Relaxed structures: RuSi

In RuSi, every Si atom was replaced by Al, Ge or Ta. Each began in the structure of RuSi, and the atoms and the lattice relaxed within its symmetry.

RuSi (Pm-3m), relaxed in MS2 (GPAW):
{"group": "Pm-3m", "cell": {"a": 2.918}, "sites": [["Ru", "1a", 0, 0, 0], ["Si", "1b", 0.5, 0.5, 0.5]]}

RuGe (Pm-3m), relaxed in MS2 (GPAW):
{"group": "Pm-3m", "cell": {"a": 3.0}, "sites": [["Ge", "1b", 0.5, 0.5, 0.5], ["Ru", "1a", 0, 0, 0]]}

RuTa (Pm-3m), unstable to distortion according to a learned potential, relaxed in MS2 (GPAW):
{"group": "Pm-3m", "cell": {"a": 3.143}, "sites": [["Ru", "1a", 0, 0, 0], ["Ta", "1b", 0.5, 0.5, 0.5]]}

RuGe (Pm-3m), held on the lattice of RuSi, relaxed in r2SCAN (VASP):
{"group": "Pm-3m", "cell": {"a": 2.915}, "sites": [["Ge", "1b", 0.5, 0.5, 0.5], ["Ru", "1a", 0, 0, 0]]}

RuGe (Pm-3m), held on the lattice of RuSi, relaxed in LDA (GPAW):
{"group": "Pm-3m", "cell": {"a": 2.896}, "sites": [["Ge", "1b", 0.5, 0.5, 0.5], ["Ru", "1a", 0, 0, 0]]}

RuGe (Pm-3m), held on the lattice of RuSi, relaxed in MS2 (GPAW):
{"group": "Pm-3m", "cell": {"a": 2.918}, "sites": [["Ge", "1b", 0.5, 0.5, 0.5], ["Ru", "1a", 0, 0, 0]]}
